Relaxed structures: SnSSe

Sheets with different numbers of (100) layers were taken from layered SnSSe, stacked as in the bulk. Indices refer to the conventional cell of the ordered crystal (C2/c). On the hexagonal axes of the simpler crystal in which S and Se aren't told apart, (100) is of the type {0001}. Each sheet stands free in vacuum, and its atoms and in-plane lattice relaxed.

SnSSe (C2/c), relaxed in HSE06+D3 (VASP):
{"group": "C2/c", "cell": {"a": 12.517, "b": 7.459, "c": 6.458, "beta": 90.37}, "sites": [["S", "8f", 0.1143, 0.1234, 0.0841], ["Se", "8f", 0.1264, 0.3736, 0.586], ["Sn", "4e", 0, 0.1208, 0.75], ["Sn", "4e", 0, 0.3704, 0.25]]}

SnSSe (C2/c), relaxed in rVV10 (our DFT code):
{"group": "C2/c", "cell": {"a": 11.944, "b": 7.671, "c": 6.64, "beta": 90.21}, "sites": [["S", "8f", 0.123, 0.1231, 0.0834], ["Se", "8f", 0.1368, 0.3739, 0.5857], ["Sn", "4e", 0, 0.1207, 0.75], ["Sn", "4e", 0, 0.3699, 0.25]]}

SnSSe (C2/c), relaxed in r2SCAN+D3(BJ) (our DFT code):
{"group": "C2/c", "cell": {"a": 12.232, "b": 7.481, "c": 6.478, "beta": 90.3}, "sites": [["S", "8f", 0.118, 0.1234, 0.0838], ["Se", "8f", 0.1303, 0.3738, 0.5858], ["Sn", "4e", 0, 0.121, 0.75], ["Sn", "4e", 0, 0.3704, 0.25]]}

A sheet of SnSSe (C2/c), 1 layer, relaxed in HSE06+D3 (VASP):
12
Lattice="7.4569 0 0 0 6.4553 0 0 0 16.267" pbc="T T F"
Se 2.784 2.684 6.548
Se 4.673 5.912 6.548
S 6.536 2.693 6.699
S 0.92 5.92 6.699
Sn 0.898 1.614 8.134
Sn 4.696 1.614 8.134
Sn 2.761 4.841 8.134
Sn 6.558 4.841 8.134
S 6.536 0.535 9.568
S 0.92 3.763 9.568
Se 2.784 0.544 9.719
Se 4.673 3.771 9.719

A sheet of SnSSe (C2/c), 1 layer, relaxed in rVV10 (our DFT code):
12
Lattice="7.6258 0 0 0 6.6001 0 0 0 16.267" pbc="T T F"
Se 2.846 2.746 6.498
Se 4.78 6.046 6.498
S 6.686 2.753 6.659
S 0.94 6.053 6.659
Sn 0.917 1.65 8.134
Sn 4.805 1.65 8.134
Sn 2.821 4.95 8.134
Sn 6.709 4.95 8.134
S 6.686 0.547 9.608
S 0.94 3.847 9.608
Se 2.846 0.554 9.769
Se 4.78 3.854 9.769

A sheet of SnSSe (C2/c), 1 layer, relaxed in r2SCAN+D3(BJ) (our DFT code):
12
Lattice="7.4787 0 0 0 6.4732 0 0 0 16.267" pbc="T T F"
Se 2.792 2.693 6.538
Se 4.687 5.929 6.538
S 6.556 2.701 6.688
S 0.923 5.937 6.688
Sn 0.902 1.618 8.134
Sn 4.709 1.618 8.134
Sn 2.77 4.855 8.134
Sn 6.577 4.855 8.134
S 6.556 0.536 9.579
S 0.923 3.773 9.579
Se 2.792 0.544 9.729
Se 4.687 3.78 9.729

A sheet of SnSSe (C2/c), 2 layers, relaxed in HSE06+D3 (VASP):
24
Lattice="7.4578 0 0 0 6.456 0 0 0 22.2393" pbc="T T F"
Se 2.782 2.684 6.402
Se 4.676 5.912 6.402
S 6.539 2.692 6.557
S 0.919 5.92 6.557
Sn 0.899 1.613 7.992
Sn 4.696 1.614 7.986
Sn 2.762 4.842 7.986
Sn 6.558 4.841 7.992
S 6.536 0.533 9.423
S 0.922 3.761 9.423
Se 2.789 0.544 9.569
Se 4.669 3.772 9.569
Se 6.518 2.663 12.67
Se 0.94 5.891 12.67
S 2.807 2.673 12.816
S 4.651 5.901 12.816
Sn 4.628 1.594 14.247
Sn 2.83 4.822 14.247
Sn 0.967 1.593 14.253
Sn 6.491 4.821 14.253
S 2.81 0.515 15.682
S 4.648 3.743 15.682
Se 6.51 0.523 15.837
Se 0.947 3.751 15.837

A sheet of SnSSe (C2/c), 2 layers, relaxed in rVV10 (our DFT code):
24
Lattice="7.6507 0 0 0 6.6196 0 0 0 22.2393" pbc="T T F"
Se 2.849 2.758 6.493
Se 4.802 6.068 6.493
S 6.712 2.764 6.664
S 0.939 6.074 6.664
Sn 0.922 1.658 8.136
Sn 4.82 1.66 8.123
Sn 2.83 4.97 8.123
Sn 6.729 4.967 8.136
S 6.705 0.549 9.607
S 0.945 3.859 9.607
Se 2.865 0.563 9.762
Se 4.786 3.873 9.762
Se 6.69 2.725 12.477
Se 0.961 6.035 12.477
S 2.88 2.739 12.632
S 4.771 6.049 12.632
Sn 0.995 1.628 14.116
Sn 4.747 1.631 14.103
Sn 2.904 4.94 14.103
Sn 6.656 4.938 14.116
S 2.886 0.524 15.576
S 4.764 3.834 15.576
Se 6.674 0.53 15.746
Se 0.976 3.84 15.746

A sheet of SnSSe (C2/c), 2 layers, relaxed in r2SCAN+D3(BJ) (our DFT code):
24
Lattice="7.4828 0 0 0 6.4764 0 0 0 22.2393" pbc="T T F"
Se 2.789 2.697 6.47
Se 4.694 5.935 6.47
S 6.562 2.705 6.627
S 0.921 5.943 6.627
Sn 0.903 1.622 8.073
Sn 4.711 1.623 8.063
Sn 2.772 4.862 8.063
Sn 6.579 4.86 8.073
S 6.556 0.538 9.515
S 0.927 3.776 9.515
Se 2.801 0.55 9.659
Se 4.682 3.788 9.659
Se 6.542 2.667 12.581
Se 0.941 5.905 12.581
S 2.815 2.679 12.724
S 4.668 5.917 12.724
Sn 0.97 1.594 14.176
Sn 4.645 1.595 14.166
Sn 2.838 4.833 14.166
Sn 6.513 4.832 14.176
S 2.821 0.512 15.612
S 4.662 3.75 15.612
Se 6.53 0.52 15.769
Se 0.952 3.758 15.769

A sheet of SnSSe (C2/c), 3 layers, relaxed in HSE06+D3 (VASP):
36
Lattice="7.4567 0 0 0 6.4551 0 0 0 28.2116" pbc="T T F"
Se 2.781 2.69 6.248
Se 4.676 5.918 6.248
S 6.538 2.698 6.403
S 0.919 5.926 6.403
Sn 0.899 1.619 7.837
Sn 4.696 1.62 7.831
Sn 2.761 4.848 7.831
Sn 6.558 4.847 7.837
S 6.535 0.54 9.268
S 0.922 3.767 9.268
Se 2.789 0.551 9.415
Se 4.668 3.778 9.415
Se 6.514 2.662 12.523
Se 0.942 5.889 12.523
S 2.808 2.672 12.674
S 4.649 5.9 12.674
Sn 0.967 1.593 14.106
Sn 4.629 1.593 14.106
Sn 2.828 4.82 14.106
Sn 6.49 4.82 14.106
S 2.808 0.513 15.537
S 4.649 3.741 15.537
Se 6.514 0.524 15.688
Se 0.942 3.751 15.688
Se 2.789 2.634 18.796
Se 4.668 5.862 18.796
S 6.535 2.645 18.943
S 0.922 5.873 18.943
Sn 0.899 1.566 20.374
Sn 4.696 1.565 20.38
Sn 2.761 4.793 20.38
Sn 6.558 4.794 20.374
S 6.538 0.487 21.809
S 0.919 3.714 21.809
Se 2.781 0.495 21.964
Se 4.676 3.723 21.964

A sheet of SnSSe (C2/c), 3 layers, relaxed in rVV10 (our DFT code):
36
Lattice="7.6587 0 0 0 6.6264 0 0 0 28.2116" pbc="T T F"
Se 2.852 2.763 6.49
Se 4.807 6.076 6.49
S 6.718 2.77 6.661
S 0.94 6.083 6.661
Sn 0.923 1.662 8.132
Sn 4.825 1.664 8.119
Sn 2.833 4.978 8.119
Sn 6.736 4.975 8.132
S 6.712 0.552 9.602
S 0.946 3.865 9.602
Se 2.869 0.567 9.757
Se 4.79 3.88 9.757
Se 6.692 2.731 12.471
Se 0.967 6.044 12.471
S 2.887 2.745 12.635
S 4.772 6.058 12.635
Sn 0.996 1.635 14.106
Sn 4.755 1.635 14.106
Sn 2.904 4.948 14.106
Sn 6.662 4.948 14.106
S 2.887 0.525 15.577
S 4.772 3.838 15.577
Se 6.692 0.539 15.741
Se 0.967 3.852 15.741
Se 2.869 2.703 18.455
Se 4.79 6.016 18.455
S 6.712 2.718 18.61
S 0.946 6.031 18.61
Sn 0.923 1.608 20.079
Sn 4.825 1.605 20.093
Sn 2.833 4.918 20.093
Sn 6.736 4.921 20.079
S 6.718 0.5 21.551
S 0.94 3.813 21.551
Se 2.852 0.506 21.722
Se 4.807 3.82 21.722

A sheet of SnSSe (C2/c), 3 layers, relaxed in r2SCAN+D3(BJ) (our DFT code):
36
Lattice="7.4862 0 0 0 6.4792 0 0 0 28.2116" pbc="T T F"
Se 2.79 2.701 6.439
Se 4.696 5.941 6.439
S 6.565 2.71 6.597
S 0.921 5.949 6.597
Sn 0.904 1.626 8.042
Sn 4.713 1.627 8.03
Sn 2.773 4.867 8.03
Sn 6.582 4.865 8.042
S 6.559 0.541 9.483
S 0.927 3.781 9.483
Se 2.803 0.554 9.625
Se 4.683 3.793 9.625
Se 6.541 2.671 12.514
Se 0.945 5.911 12.514
S 2.819 2.684 12.664
S 4.667 5.923 12.664
Sn 0.97 1.599 14.106
Sn 4.648 1.599 14.106
Sn 2.838 4.838 14.106
Sn 6.516 4.838 14.106
S 2.819 0.513 15.548
S 4.667 3.753 15.548
Se 6.541 0.526 15.697
Se 0.945 3.765 15.697
Se 2.803 2.644 18.586
Se 4.683 5.883 18.586
S 6.559 2.656 18.729
S 0.927 5.896 18.729
Sn 0.904 1.571 20.17
Sn 4.713 1.57 20.181
Sn 2.773 4.809 20.181
Sn 6.582 4.811 20.17
S 6.565 0.487 21.615
S 0.921 3.727 21.615
Se 2.79 0.496 21.773
Se 4.696 3.735 21.773
